GaSe3 (Cmcm)

This crystal was derived from ScSe3 (Cmcm) by replacing Sc by Ga.

Method
We optimised the atoms and lattice with plane-wave r2SCAN+D3(BJ) in VASP, keeping the symmetry.

Computing times, on virtual CPUs of a shared Intel Xeon server
Method | k-points | One run
r2SCAN+D3(BJ) (VASP) | 9×9×9 | 3.1 min on 6 CPUs
One run is the wall time to compute the 8-atom cell from scratch, at fixed geometry with those k-points, plus any analysis of its bands, orbitals and charges, which differs between methods.

An atom moved by 0.9 Å as the cell relaxed, so its bonds may not be those that it was built with. A machine-learned potential finds that this structure, once disturbed, distorts and gains at least 98 meV per atom. The density of states is a broadened average over interpolated bands, and can be 20% or more from the value at the Fermi level itself.

Structure
The crystal is orthorhombic (Cmcm). Its primitive cell in fractional coordinates:
a, b, c = 3.687, 3.699, 13.637 Å; α, β, γ = 82.2°, 90°, 90°
Ga 0.25 0.7935 0.4131
Ga 0.75 0.2065 0.5869
Se 0.25 0.6957 0.6085
Se 0.75 0.3043 0.3915
Se 0.25 0.4392 0.1217
Se 0.75 0.5608 0.8783
Se 0.25 0.076 0.848
Se 0.75 0.924 0.152

Properties
Property | r2SCAN+D3(BJ)
Formation energy (eV/atom) | −0.085
Volume per atom (Å³) | 23.03
Density of states at E_F (states/eV per atom) | 0.35

It has no band gap in r2SCAN+D3(BJ), and the states at the Fermi level are mainly Se p.